Relaxed structures: Y4AuCu2Zn

In Y4AuCu2Zn, one Au atom in 4 was replaced by Li or Cd. All runs used one cell of 32 atoms, in which the atoms and the lattice relaxed.

Li substituting for Au in Y4AuCu2Zn (R-3m), 1 in 4, relaxed in r2SCAN:
{"group": "R-3m", "cell": {"a": 9.965, "c": 24.452}, "sites": [["Au", "9e", 0, 0.5, 0], ["Cu", "6c", 0, 0, 0.2445], ["Cu", "18h", 0.0113, 0.5056, 0.7518], ["Li", "3a", 0, 0, 0], ["Y", "6c", 0, 0, 0.1258], ["Y", "6c", 0, 0, 0.3757], ["Y", "18h", 0.0019, 0.5009, 0.1251], ["Y", "18h", 0.0052, 0.5026, 0.3754], ["Zn", "3b", 0, 0, 0.5], ["Zn", "9d", 0, 0.5, 0.5]]}

Li substituting for Au in Y4AuCu2Zn (R-3m), 1 in 4, relaxed in PBEsol:
{"group": "R-3m", "cell": {"a": 9.854, "c": 24.174}, "sites": [["Au", "9e", 0, 0.5, 0], ["Cu", "6c", 0, 0, 0.2448], ["Cu", "18h", 0.0106, 0.5053, 0.7518], ["Li", "3a", 0, 0, 0], ["Y", "6c", 0, 0, 0.1258], ["Y", "6c", 0, 0, 0.3757], ["Y", "18h", 0.0014, 0.5007, 0.1253], ["Y", "18h", 0.0044, 0.5022, 0.3755], ["Zn", "3b", 0, 0, 0.5], ["Zn", "9d", 0, 0.5, 0.5]]}

Cd substituting for Au in Y4AuCu2Zn (R-3m), 1 in 4, relaxed in r2SCAN:
{"group": "R-3m", "cell": {"a": 9.979, "c": 24.522}, "sites": [["Au", "9e", 0, 0.5, 0], ["Cd", "3a", 0, 0, 0], ["Cu", "6c", 0, 0, 0.2449], ["Cu", "18h", 0.0088, 0.5044, 0.7531], ["Y", "6c", 0, 0, 0.1272], ["Y", "6c", 0, 0, 0.3759], ["Y", "18h", 0.0022, 0.5011, 0.125], ["Y", "18h", 0.0074, 0.5037, 0.3758], ["Zn", "3b", 0, 0, 0.5], ["Zn", "9d", 0, 0.5, 0.5]]}

Cd substituting for Au in Y4AuCu2Zn (R-3m), 1 in 4, relaxed in PBEsol:
{"group": "R-3m", "cell": {"a": 9.868, "c": 24.25}, "sites": [["Au", "9e", 0, 0.5, 0], ["Cd", "3a", 0, 0, 0], ["Cu", "6c", 0, 0, 0.245], ["Cu", "18h", 0.0085, 0.5042, 0.753], ["Y", "6c", 0, 0, 0.1271], ["Y", "6c", 0, 0, 0.376], ["Y", "18h", 0.002, 0.501, 0.1252], ["Y", "18h", 0.007, 0.5035, 0.3759], ["Zn", "3b", 0, 0, 0.5], ["Zn", "9d", 0, 0.5, 0.5]]}
